Relaxed structures: Zr3TiN4

One point defect at a time was put into Zr3TiN4: N vacancy (next to 1 Ti and 5 Zr); Zr vacancy (site 1 of 2). The perfect cell has 32 atoms. Its lattice was held, and the atoms relaxed.

Zr3TiN4 (I4/mmm), relaxed in r2SCAN+rVV10:
{"group": "I4/mmm", "cell": {"a": 4.512, "c": 8.989}, "sites": [["N", "4c", 0, 0.5, 0], ["N", "4e", 0, 0, 0.2451], ["Ti", "2a", 0, 0, 0], ["Zr", "2b", 0, 0, 0.5], ["Zr", "4d", 0, 0.5, 0.25]]}

A neutral N vacancy (next to 1 Ti and 5 Zr) in Zr3TiN4 (I4/mmm), 32-atom cell, relaxed in r2SCAN:
{"group": "I4mm", "cell": {"a": 6.394, "c": 18.011}, "sites": [["N", "2a", 0, 0, 0.1228], ["N", "2a", 0, 0, 0.6232], ["N", "2a", 0, 0, 0.8771], ["N", "4b", 0, 0.5, 0.1266], ["N", "4b", 0, 0.5, 0.373], ["N", "8c", 0.2491, 0.2491, 0.7488], ["N", "8c", 0.2493, 0.2493, 0.0006], ["Ti", "2a", 0, 0, 0.5044], ["Ti", "2a", 0, 0, 0.999], ["Ti", "4b", 0, 0.5, 0.2547], ["Zr", "2a", 0, 0, 0.2481], ["Zr", "2a", 0, 0, 0.7497], ["Zr", "4b", 0, 0.5, 0.4971], ["Zr", "8c", 0.2478, 0.2478, 0.8746], ["Zr", "8c", 0.25, 0.25, 0.6248]]}

A neutral N vacancy (next to 1 Ti and 5 Zr) in Zr3TiN4 (I4/mmm), 32-atom cell, relaxed in PBEsol:
{"group": "I4mm", "cell": {"a": 6.347, "c": 17.878}, "sites": [["N", "2a", 0, 0, 0.1225], ["N", "2a", 0, 0, 0.623], ["N", "2a", 0, 0, 0.8773], ["N", "4b", 0, 0.5, 0.1271], ["N", "4b", 0, 0.5, 0.3725], ["N", "8c", 0.2496, 0.2496, 0.5002], ["N", "8c", 0.2499, 0.2499, 0.7493], ["Ti", "2a", 0, 0, 0.5057], ["Ti", "2a", 0, 0, 0.9997], ["Ti", "4b", 0, 0.5, 0.2538], ["Zr", "2a", 0, 0, 0.2471], ["Zr", "2a", 0, 0, 0.7494], ["Zr", "4b", 0, 0.5, 0.4975], ["Zr", "8c", 0.2463, 0.2463, 0.8747], ["Zr", "8c", 0.25, 0.25, 0.6248]]}

A neutral N vacancy (next to 1 Ti and 5 Zr) in Zr3TiN4 (I4/mmm), 32-atom cell, relaxed in r2SCAN+rVV10:
{"group": "I4mm", "cell": {"a": 6.381, "c": 17.977}, "sites": [["N", "2a", 0, 0, 0.1227], ["N", "2a", 0, 0, 0.6232], ["N", "2a", 0, 0, 0.8773], ["N", "4b", 0, 0.5, 0.1267], ["N", "4b", 0, 0.5, 0.3729], ["N", "8c", 0.2491, 0.2491, 0.7489], ["N", "8c", 0.2493, 0.2493, 0.0006], ["Ti", "2a", 0, 0, 0.5041], ["Ti", "2a", 0, 0, 0.999], ["Ti", "4b", 0, 0.5, 0.2543], ["Zr", "2a", 0, 0, 0.2482], ["Zr", "2a", 0, 0, 0.7498], ["Zr", "4b", 0, 0.5, 0.4972], ["Zr", "8c", 0.248, 0.248, 0.8746], ["Zr", "8c", 0.25, 0.25, 0.6249]]}

A neutral Zr vacancy (site 1 of 2) in Zr3TiN4 (I4/mmm), 32-atom cell, relaxed in r2SCAN+rVV10:
{"group": "I-42m", "cell": {"a": 6.381, "c": 17.977}, "sites": [["N", "4e", 0, 0, 0.128], ["N", "4e", 0, 0, 0.3769], ["N", "8h", 0, 0.5, 0.1248], ["N", "8i", 0.2441, 0.2441, 0.4971], ["N", "8i", 0.2499, 0.2499, 0.2515], ["Ti", "8i", 0.2421, 0.2421, 0.8798], ["Zr", "2b", 0, 0, 0.5], ["Zr", "4c", 0, 0.5, 0], ["Zr", "4d", 0, 0.5, 0.25], ["Zr", "4e", 0, 0, 0.2535], ["Zr", "8i", 0.242, 0.242, 0.1205]]}
